Relaxed structures: LiBa2AgP2

In LiBa2AgP2, one Li atom in 4 was replaced by Pd or Cd. All runs used one cell of 24 atoms, in which the atoms and the lattice relaxed.

LiBa2AgP2 (P-6m2), relaxed in SOGGA (VASP):
{"group": "P-6m2", "cell": {"a": 4.43, "c": 8.638}, "sites": [["Ag", "1f", "2/3", "1/3", 0.5], ["Ba", "2h", "1/3", "2/3", 0.2484], ["Li", "1a", 0, 0, 0], ["P", "1b", 0, 0, 0.5], ["P", "1e", "2/3", "1/3", 0]]}

LiBa2AgP2 (P-6m2), relaxed in r2SCAN+rVV10 (our DFT code):
{"group": "P-6m2", "cell": {"a": 4.489, "c": 8.774}, "sites": [["Ag", "1f", "2/3", "1/3", 0.5], ["Ba", "2h", "1/3", "2/3", 0.2485], ["Li", "1a", 0, 0, 0], ["P", "1b", 0, 0, 0.5], ["P", "1e", "2/3", "1/3", 0]]}

LiBa2AgP2 (P-6m2), relaxed in HISS (our DFT code):
{"group": "P-6m2", "cell": {"a": 4.498, "c": 8.797}, "sites": [["Ag", "1d", "1/3", "2/3", 0.5], ["Ba", "2i", "2/3", "1/3", 0.2477], ["Li", "1a", 0, 0, 0], ["P", "1b", 0, 0, 0.5], ["P", "1c", "1/3", "2/3", 0]]}

Pd substituting for Li in LiBa2AgP2 (P-6m2), 1 in 4, spin-polarized, relaxed in r2SCAN (our DFT code):
{"group": "P-6m2", "cell": {"a": 8.917, "c": 8.978}, "sites": [["Ag", "1f", "2/3", "1/3", 0.5], ["Ag", "3k", 0.1665, 0.333, 0.5], ["Ba", "2h", "1/3", "2/3", 0.2493], ["Ba", "6n", 0.3263, 0.1631, 0.2434], ["Li", "3j", 0.5015, 0.0031, 0], ["P", "1b", 0, 0, 0.5], ["P", "1e", "2/3", "1/3", 0], ["P", "3j", 0.1664, 0.3327, 0], ["P", "3k", 0.5001, 0.0002, 0.5], ["Pd", "1a", 0, 0, 0]]}

Pd substituting for Li in LiBa2AgP2 (P-6m2), 1 in 4, spin-polarized, relaxed in PBEsol (our DFT code):
{"group": "P-6m2", "cell": {"a": 8.79, "c": 8.855}, "sites": [["Ag", "1f", "2/3", "1/3", 0.5], ["Ag", "3k", 0.1665, 0.3331, 0.5], ["Ba", "2h", "1/3", "2/3", 0.249], ["Ba", "6n", 0.3267, 0.1633, 0.2435], ["Li", "3j", 0.5014, 0.0029, 0], ["P", "1b", 0, 0, 0.5], ["P", "1e", "2/3", "1/3", 0], ["P", "3j", 0.1654, 0.3308, 0], ["P", "3k", 0.5002, 0.0003, 0.5], ["Pd", "1a", 0, 0, 0]]}

Pd substituting for Li in LiBa2AgP2 (P-6m2), 1 in 4, spin-polarized, relaxed in SOGGA (VASP):
{"group": "P-6m2", "cell": {"a": 8.755, "c": 8.802}, "sites": [["Ag", "1f", "2/3", "1/3", 0.5], ["Ag", "3k", 0.1665, 0.333, 0.5], ["Ba", "2h", "1/3", "2/3", 0.2491], ["Ba", "6n", 0.3269, 0.1635, 0.2439], ["Li", "3j", 0.5014, 0.0027, 0], ["P", "1b", 0, 0, 0.5], ["P", "1e", "2/3", "1/3", 0], ["P", "3j", 0.1649, 0.3298, 0], ["P", "3k", 0.5001, 0.0003, 0.5], ["Pd", "1a", 0, 0, 0]]}

Pd substituting for Li in LiBa2AgP2 (P-6m2), 1 in 4, spin-polarized, relaxed in r2SCAN+rVV10 (our DFT code):
{"group": "P-6m2", "cell": {"a": 8.88, "c": 8.912}, "sites": [["Ag", "1f", "2/3", "1/3", 0.5], ["Ag", "3k", 0.1665, 0.333, 0.5], ["Ba", "2h", "1/3", "2/3", 0.2492], ["Ba", "6n", 0.3264, 0.1632, 0.2437], ["Li", "3j", 0.5016, 0.0031, 0], ["P", "1b", 0, 0, 0.5], ["P", "1e", "2/3", "1/3", 0], ["P", "3j", 0.1665, 0.3329, 0], ["P", "3k", 0.5002, 0.0003, 0.5], ["Pd", "1a", 0, 0, 0]]}

Pd substituting for Li in LiBa2AgP2 (P-6m2), 1 in 4, spin-polarized, relaxed in HSE06 (our DFT code):
{"group": "P-6m2", "cell": {"a": 8.918, "c": 8.948}, "sites": [["Ag", "1f", "2/3", "1/3", 0.5], ["Ag", "3k", 0.1664, 0.3328, 0.5], ["Ba", "2h", "1/3", "2/3", 0.2487], ["Ba", "6n", 0.3266, 0.1633, 0.2427], ["Li", "3j", 0.5014, 0.0027, 0], ["P", "1b", 0, 0, 0.5], ["P", "1e", "2/3", "1/3", 0], ["P", "3j", 0.1664, 0.3328, 0], ["P", "3k", 0.0001, 0.5, 0.5], ["Pd", "1a", 0, 0, 0]]}

Pd substituting for Li in LiBa2AgP2 (P-6m2), 1 in 4, spin-polarized, relaxed in HISS (our DFT code):
{"group": "P-6m2", "cell": {"a": 8.914, "c": 8.925}, "sites": [["Ag", "1f", "2/3", "1/3", 0.5], ["Ag", "3k", 0.1664, 0.3328, 0.5], ["Ba", "2h", "1/3", "2/3", 0.2488], ["Ba", "6n", 0.3265, 0.1633, 0.2427], ["Li", "3j", 0.5014, 0.0028, 0], ["P", "1b", 0, 0, 0.5], ["P", "1e", "2/3", "1/3", 0], ["P", "3j", 0.1668, 0.3335, 0], ["P", "3k", 0.0001, 0.5, 0.5], ["Pd", "1a", 0, 0, 0]]}

Cd substituting for Li in LiBa2AgP2 (P-6m2), 1 in 4, relaxed in r2SCAN (our DFT code):
{"group": "P-6m2", "cell": {"a": 8.979, "c": 9.003}, "sites": [["Ag", "1f", "2/3", "1/3", 0.5], ["Ag", "3k", 0.166, 0.3321, 0.5], ["Ba", "2h", "1/3", "2/3", 0.2538], ["Ba", "6n", 0.337, 0.1685, 0.2538], ["Cd", "1a", 0, 0, 0], ["Li", "3j", 0.5027, 0.0054, 0], ["P", "1b", 0, 0, 0.5], ["P", "1e", "2/3", "1/3", 0], ["P", "3j", 0.1692, 0.3384, 0], ["P", "3k", 0.0011, 0.5006, 0.5]]}

Cd substituting for Li in LiBa2AgP2 (P-6m2), 1 in 4, relaxed in PBEsol (our DFT code):
{"group": "P-6m2", "cell": {"a": 8.858, "c": 8.856}, "sites": [["Ag", "1f", "2/3", "1/3", 0.5], ["Ag", "3k", 0.1661, 0.3323, 0.5], ["Ba", "2h", "1/3", "2/3", 0.2532], ["Ba", "6n", 0.3374, 0.1687, 0.2534], ["Cd", "1a", 0, 0, 0], ["Li", "3j", 0.5025, 0.0049, 0], ["P", "1b", 0, 0, 0.5], ["P", "1e", "2/3", "1/3", 0], ["P", "3j", 0.1695, 0.3389, 0], ["P", "3k", 0.0011, 0.5005, 0.5]]}

Cd substituting for Li in LiBa2AgP2 (P-6m2), 1 in 4, relaxed in SOGGA (VASP):
{"group": "P-6m2", "cell": {"a": 8.827, "c": 8.793}, "sites": [["Ag", "1f", "2/3", "1/3", 0.5], ["Ag", "3k", 0.1661, 0.3323, 0.5], ["Ba", "2h", "1/3", "2/3", 0.2533], ["Ba", "6n", 0.3376, 0.1688, 0.2536], ["Cd", "1a", 0, 0, 0], ["Li", "3j", 0.5023, 0.0046, 0], ["P", "1b", 0, 0, 0.5], ["P", "1e", "2/3", "1/3", 0], ["P", "3j", 0.1694, 0.3388, 0], ["P", "3k", 0.001, 0.5005, 0.5]]}

Cd substituting for Li in LiBa2AgP2 (P-6m2), 1 in 4, relaxed in r2SCAN+rVV10 (our DFT code):
{"group": "P-6m2", "cell": {"a": 8.943, "c": 8.933}, "sites": [["Ag", "1f", "2/3", "1/3", 0.5], ["Ag", "3k", 0.1661, 0.3321, 0.5], ["Ba", "2h", "1/3", "2/3", 0.2536], ["Ba", "6n", 0.3371, 0.1686, 0.2538], ["Cd", "1a", 0, 0, 0], ["Li", "3j", 0.5026, 0.0052, 0], ["P", "1b", 0, 0, 0.5], ["P", "1e", "2/3", "1/3", 0], ["P", "3j", 0.1694, 0.3387, 0], ["P", "3k", 0.0011, 0.5006, 0.5]]}

Cd substituting for Li in LiBa2AgP2 (P-6m2), 1 in 4, relaxed in HSE06 (our DFT code):
{"group": "P-6m2", "cell": {"a": 8.974, "c": 8.984}, "sites": [["Ag", "1f", "2/3", "1/3", 0.5], ["Ag", "3k", 0.1663, 0.3326, 0.5], ["Ba", "2h", "1/3", "2/3", 0.2526], ["Ba", "6n", 0.3369, 0.1685, 0.2532], ["Cd", "1a", 0, 0, 0], ["Li", "3j", 0.5023, 0.0046, 0], ["P", "1b", 0, 0, 0.5], ["P", "1e", "2/3", "1/3", 0], ["P", "3j", 0.1692, 0.3383, 0], ["P", "3k", 0.0011, 0.5006, 0.5]]}
